Relaxed structures: PtPdGe2

Films of PtPdGe2 were cut with (010) or (100) faces. Each has the bulk's composition, and bare surfaces. Indices refer to the conventional cell of the ordered crystal (Pmn21). The in-plane lattice was held at the bulk's, and all atoms relaxed.

The (010) surface of PtPdGe2 (Pmn21), 11.4 Å film, relaxed in PBEsol:
16
Lattice="6.1352 0 0 0 3.6525 0 0 0 23.6676" pbc="T T F"
Ge 0.613 1.826 6.578
Pt 1.949 0 7.604
Pd 4.296 1.826 7.57
Ge 5.624 0 8.543
Ge 2.506 1.826 9.309
Pt 4.943 1.826 10.386
Pd 1.089 0 10.481
Ge 3.521 0 11.396
Ge 0.454 1.826 12.272
Pd 4.157 1.826 13.187
Pt 1.876 0 13.282
Ge 5.573 0 14.358
Ge 2.556 1.826 15.125
Pd 1.229 0 16.098
Pt 5.016 1.826 16.063
Ge 3.68 0 17.089

The (100) surface of PtPdGe2 (Pmn21), 9.1 Å film, relaxed in PBEsol:
20
Lattice="5.7153 0 0 0 6.1352 0 0 0 20.3041" pbc="T T F"
Ge 5.344 0.432 6.465
Ge 2.439 2.627 6.509
Pd 4.337 4.262 6.685
Pt 1.475 4.947 6.709
Pt 4.26 1.859 8.281
Ge 0.356 3.555 8.337
Ge 3.205 5.644 8.331
Pd 1.401 1.206 8.377
Ge 5.337 0.521 10.152
Ge 2.545 2.566 10.152
Pd 4.336 4.247 10.152
Pt 1.462 4.956 10.152
Pd 1.401 1.206 11.927
Pt 4.26 1.859 12.023
Ge 0.356 3.555 11.967
Ge 3.205 5.644 11.973
Pd 4.337 4.262 13.619
Pt 1.475 4.947 13.595
Ge 5.344 0.432 13.839
Ge 2.439 2.627 13.795
